Relaxed structures: BaCuO2

In BaCuO2, a fraction x of the O atoms was replaced by S. Every composition used one cell of 8 atoms with 4 of these sites, and the atoms and the lattice relaxed.

BaCuO2 (P4/mmm), relaxed in r2SCAN:
{"group": "P4/mmm", "cell": {"a": 3.966, "c": 3.831}, "sites": [["Ba", "1a", 0, 0, 0], ["Cu", "1d", 0.5, 0.5, 0.5], ["O", "2e", 0, 0.5, 0.5]]}

BaCuO2 (P4/mmm), relaxed in PBEsol:
{"group": "P4/mmm", "cell": {"a": 3.939, "c": 3.792}, "sites": [["Ba", "1a", 0, 0, 0], ["Cu", "1d", 0.5, 0.5, 0.5], ["O", "2e", 0, 0.5, 0.5]]}

BaCuO2 (P4/mmm), relaxed in HSE06:
{"group": "P4/mmm", "cell": {"a": 3.983, "c": 3.798}, "sites": [["Ba", "1a", 0, 0, 0], ["Cu", "1d", 0.5, 0.5, 0.5], ["O", "2e", 0, 0.5, 0.5]]}

BaCuO2 (P4/mmm), relaxed in HSE12s:
{"group": "P4/mmm", "cell": {"a": 3.974, "c": 3.779}, "sites": [["Ba", "1a", 0, 0, 0], ["Cu", "1d", 0.5, 0.5, 0.5], ["O", "2e", 0, 0.5, 0.5]]}

Ba2Cu2SO3 (Fmmm), unstable to distortion according to a learned potential, relaxed in PBEsol:
{"group": "Fmmm", "cell": {"a": 7.905, "b": 8.132, "c": 8.495}, "sites": [["Ba", "8d", 0.25, 0, 0.25], ["Cu", "8h", 0, 0.231, 0], ["O", "4a", 0, 0, 0], ["O", "8c", 0, 0.25, 0.25], ["S", "4b", 0, 0, 0.5]]}

Ba2Cu2SO3 (Fmmm), unstable to distortion according to a learned potential, relaxed in HSE06:
{"group": "Fmmm", "cell": {"a": 7.92, "b": 8.218, "c": 8.653}, "sites": [["Ba", "8d", 0.25, 0, 0.25], ["Cu", "8h", 0, 0.2304, 0], ["O", "4a", 0, 0, 0], ["O", "8c", 0, 0.25, 0.25], ["S", "4b", 0, 0, 0.5]]}

Ba2Cu2SO3 (Fmmm), unstable to distortion according to a learned potential, relaxed in HSE12s:
{"group": "Fmmm", "cell": {"a": 7.876, "b": 8.199, "c": 8.665}, "sites": [["Ba", "8d", 0.25, 0, 0.25], ["Cu", "8h", 0, 0.2299, 0], ["O", "4a", 0, 0, 0], ["O", "8c", 0, 0.25, 0.25], ["S", "4b", 0, 0, 0.5]]}

BaCuSO (Pmmm), relaxed in PBEsol:
{"group": "Pmmm", "cell": {"a": 4.103, "b": 4.326, "c": 4.388}, "sites": [["Ba", "1a", 0, 0, 0], ["Cu", "1h", 0.5, 0.5, 0.5], ["O", "1f", 0.5, 0.5, 0], ["S", "1d", 0.5, 0, 0.5]]}

BaCuSO (Pmmm), relaxed in HSE06:
{"group": "Pmmm", "cell": {"a": 4.118, "b": 4.392, "c": 4.46}, "sites": [["Ba", "1a", 0, 0, 0], ["Cu", "1h", 0.5, 0.5, 0.5], ["O", "1f", 0.5, 0.5, 0], ["S", "1d", 0.5, 0, 0.5]]}

BaCuSO (Pmmm), relaxed in HSE12s:
{"group": "Pmmm", "cell": {"a": 4.089, "b": 4.382, "c": 4.485}, "sites": [["Ba", "1a", 0, 0, 0], ["Cu", "1h", 0.5, 0.5, 0.5], ["O", "1f", 0.5, 0.5, 0], ["S", "1d", 0.5, 0, 0.5]]}

Ba2Cu2S3O (Fmmm), unstable to distortion according to a learned potential, relaxed in PBEsol:
{"group": "Fmmm", "cell": {"a": 8.51, "b": 8.909, "c": 9.017}, "sites": [["Ba", "8d", 0.25, 0, 0.25], ["Cu", "8h", 0, 0.2207, 0], ["O", "4a", 0, 0, 0], ["S", "4b", 0, 0, 0.5], ["S", "8c", 0, 0.25, 0.25]]}

Ba2Cu2S3O (Fmmm), unstable to distortion according to a learned potential, relaxed in HSE06:
{"group": "Fmmm", "cell": {"a": 8.562, "b": 9.033, "c": 9.194}, "sites": [["Ba", "8d", 0.25, 0, 0.25], ["Cu", "8h", 0, 0.2198, 0], ["O", "4a", 0, 0, 0], ["S", "4b", 0, 0, 0.5], ["S", "8c", 0, 0.25, 0.25]]}

Ba2Cu2S3O (Fmmm), unstable to distortion according to a learned potential, relaxed in HSE12s:
{"group": "Fmmm", "cell": {"a": 8.536, "b": 9.044, "c": 9.203}, "sites": [["Ba", "8d", 0.25, 0, 0.25], ["Cu", "8h", 0, 0.2188, 0], ["O", "4a", 0, 0, 0], ["S", "4b", 0, 0, 0.5], ["S", "8c", 0, 0.25, 0.25]]}

BaCuS2 (P4/mmm), relaxed in r2SCAN:
{"group": "P4/mmm", "cell": {"a": 4.719, "c": 4.353}, "sites": [["Ba", "1a", 0, 0, 0], ["Cu", "1d", 0.5, 0.5, 0.5], ["S", "2e", 0, 0.5, 0.5]]}

BaCuS2 (P4/mmm), relaxed in PBEsol:
{"group": "P4/mmm", "cell": {"a": 4.649, "c": 4.297}, "sites": [["Ba", "1a", 0, 0, 0], ["Cu", "1d", 0.5, 0.5, 0.5], ["S", "2e", 0, 0.5, 0.5]]}

BaCuS2 (P4/mmm), relaxed in HSE06:
{"group": "P4/mmm", "cell": {"a": 4.731, "c": 4.33}, "sites": [["Ba", "1a", 0, 0, 0], ["Cu", "1d", 0.5, 0.5, 0.5], ["S", "2e", 0, 0.5, 0.5]]}

BaCuS2 (P4/mmm), relaxed in HSE12s:
{"group": "P4/mmm", "cell": {"a": 4.738, "c": 4.319}, "sites": [["Ba", "1a", 0, 0, 0], ["Cu", "1d", 0.5, 0.5, 0.5], ["S", "2e", 0, 0.5, 0.5]]}
